Trigonal Ti2GeN from first principles

The starting structure is a calculated one from the Alexandria database (agm003636300).

How was it computed?
Structure relaxed by r2SCAN in a DFT program. Relaxed separately: the hybrid HSE06.

Computing times, on virtual CPUs of a shared AMD EPYC server
Method | k-points | One run
r2SCAN | 14×14×14 | 53 s on 1 CPU
r2SCAN+D3(BJ)-ATM | 14×14×14 | 29 s on 1 CPU
HSE06 | 11×11×11 | 67 s on 6 CPUs
PBEsol+DMFT (w2dynamics) | 16×16×16 | not given
One run is the wall time to compute the 4-atom cell from scratch, at fixed geometry with those k-points, plus any analysis of its bands, orbitals and charges, which differs between methods. DMFT's k-points and times are for primitive cells, which can have fewer atoms, and one run covers its bands and all the iterations of its loop.

The plasma energy is the unscreened one, from the bands' slopes on the Fermi surface, which was sampled on a fine grid of its own, and not on the k-mesh. It is not the plasmon's energy, which is shifted by transitions between bands. Among metals that have been measured, Drude fits to optical data mostly come within 10% of such values for simple and noble metals. They are up to about 40% lower for transition metals and their compounds, and lower still for strongly correlated ones. The mean over directions is a root mean square. The resistivity is only the part that phonons cause in a perfect, ordered crystal, by the Boltzmann equation with harmonic phonons and no thermal expansion. In tests, half of 74 compounds measured 1.1 to 2 times r2SCAN's value, or 1.2 to 2.1 times PBEsol's, in part from their defects. A quarter measured more, carbides often several times as much, and a few about a third less than was computed. The mean over directions is the inverse of the mean conductivity, and is near a polycrystal's value. HSE06 tends to make a metal's bands too wide and its moments too large, so a GGA is often nearer to measurement.

What does the calculation predict?
Method | Formation energy (eV/atom) | Volume per atom (Å³) | Resistivity from phonons at 300 K (mean over directions), in μΩ cm | Drude plasma energy (mean over directions), in eV
r2SCAN | −1.222 | 12.95 | 30.1 | 5.31
HSE06 | −1.181 | 12.80 | n/a | n/a

It has no band gap in r2SCAN, and the states at the Fermi level are mainly Ti d. It has none in HSE06 either. Dynamical mean-field theory (PBEsol+DMFT in w2dynamics; U = 4.6 eV and J = 0.57 eV on Ti d; a static U of 6 eV on N p) describes the paramagnet at 600 K. Such results depend on U and J, and some true Mott insulators stay metals. The paramagnet is a Fermi liquid. It has a mass enhancement of 1.2 and no large unscreened d moment.

What is known of its stability?
At 0 K, r2SCAN finds no imaginary vibration in a supercell of 500 atoms.

Where are the atoms?
The crystal is trigonal (R-3m). Its primitive cell in JSON:
{"lattice_angstrom": [[3.0321, 0.0, 0.0], [-1.516, -2.6259, 0.0], [0.0, 1.7506, -6.5063]], "species": ["N", "Ti", "Ti", "Ge"], "fractional": [[0.5, 0.0, 0.5], [0.7755, 0.5511, 0.3266], [0.2245, 0.4489, 0.6734], [0.0, 0.0, 0.0]]}